ErHgSn (F-43m)

ErHgSn was built from ErAuSn (F-43m) by replacing Au by Hg.

Structure relaxed by PBEsol in the program VASP. Also run on that structure: r2SCAN (VASP) and all-electron WC (FLEUR). Relaxed separately: the machine-learned potential SevenNet-0.

Computing times, on virtual CPUs of a shared Intel Xeon server
Method | k-points | One run
PBEsol (VASP) | 9×9×9 | not given
WC (FLEUR) | 9×9×9 | 8.6 min on 1 CPU
r2SCAN (VASP) | 9×9×9 | not given
SevenNet-0 | n/a | under 1 s on 1 CPU
One run is the wall time to compute the 3-atom cell from scratch, at fixed geometry with those k-points, plus any analysis of its bands, orbitals and charges, which differs between methods.

PBEsol: Without U the 4f levels lie too near the Fermi level. r2SCAN: Without U the 4f levels lie too near the Fermi level. WC: The open 4f shell is treated as ordinary bands, which puts it at or too near the Fermi level, so gaps aren't realistic. The Fermi velocity is from interpolated bands, which at times puts it 10 to 20% too low. The density of states is a broadened average over interpolated bands, and can be 20% or more from the value at the Fermi level itself. Bulk ErHgSn was computed with parallel spins. At its relaxed geometry under PBEsol, one antiparallel start ends within 15 meV per magnetic atom, so the true order is left open.

The crystal is cubic (F-43m). Its primitive cell in POSCAR format:
ErHgSn
1.0
0 0 -4.8407
0 4.1922 -2.4203
3.9524 1.3974 -2.4203
Sn Er Hg
1 1 1
Direct
0 0 0
0.5 0.5 0.5
0.75 0.75 0.75

At 0 K, SevenNet-0 finds no imaginary vibration in a supercell of 24 atoms.

Property | PBEsol | SevenNet-0 | r2SCAN | WC
Formation energy (eV/atom) | −0.555 | −0.431 | n/a | n/a
Spin moment per atom (μB) | 0.77 | n/a | 0.87 | 0.73
Volume per atom (Å³) | 26.74 | 27.16 | n/a | n/a
Bulk modulus (GPa) | n/a | 62 | n/a | n/a
Density of states at E_F (states/eV per atom) | 2.93 | n/a | 2.80 | 6.11
Mean Fermi velocity (10⁵ m/s) | 0.7 | n/a | 1.3 | 0.3

It has no band gap in PBEsol, and the states at the Fermi level are mainly Er f. Local-orbital WC in the program PySCF disagrees on the mean Fermi velocity, giving 5.1 × 10⁵ m/s.